Tetragonal Sn2Cd3SeTe4 from first principles

Sn2Cd3SeTe4 was built from Sn2Ge3SeTe4 (I4/mmm; itself made from Ge5SeTe4 by substitution) by replacing Ge by Cd.

How was it computed?
VASP relaxed the cell in r2SCAN, with PBE PAW potentials (Se, Cd, Sn_d, Te), a 500 eV cutoff, Gaussian smearing of 0.1 eV. A copy was also relaxed with PBEsol (VASP) and the machine-learned potential PET-OMat-S.

Computing times, on virtual CPUs of a shared AMD EPYC server
Method | k-points | One run
r2SCAN (VASP) | 7×7×7 | 3.8 min on 8 CPUs
PBEsol (VASP) | 7×7×7 | 4 min on 2 CPUs
TASK (VASP) | 7×7×7 | 3.5 min on 4 CPUs
HSE06 (VASP) | 4×4×4 | 36 min on 16 CPUs
PET-OMat-S | n/a | under 1 s on 1 CPU
One run is the wall time to compute the 10-atom cell from scratch, at fixed geometry with those k-points, plus any analysis of its bands, orbitals and charges, which differs between methods.

A machine-learned potential finds that this structure, once disturbed, distorts and gains at least 10 meV per atom. The density of states is a broadened average over interpolated bands, and can be 20% or more from the value at the Fermi level itself.

Where are the atoms?
The crystal is tetragonal (I4/mmm). Its primitive cell in POSCAR format:
Sn2Cd3SeTe4
1.0
0 -4.3579 0
-4.3579 0 0
2.179 -2.179 -15.1653
Cd Se Sn Te
3 1 2 4
Direct
0.7984 0.2016 0.4031
0.2016 0.7984 0.5969
0 0 0
0.5 0.5 0
0.5944 0.4056 0.8112
0.4056 0.5944 0.1888
0.9029 0.0971 0.1942
0.3008 0.6992 0.3984
0.6992 0.3008 0.6016
0.0971 0.9029 0.8058

What is known of its stability?
At 0 K, PET-OMat-S finds it unstable, with imaginary vibration at the zone centre (down to 55i cm⁻¹).

What does the calculation predict?
Formation energy (eV/atom): r2SCAN gives −0.373, PBEsol gives −0.298, PET-OMat-S gives −0.313
Volume per atom (Å³): r2SCAN gives 28.80, PBEsol gives 27.71, PET-OMat-S gives 29.55
Bulk modulus (GPa): PET-OMat-S gives 40
Density of states at E_F (states/eV per atom): r2SCAN gives 0.18, PBEsol gives 0.21

It has no band gap in r2SCAN.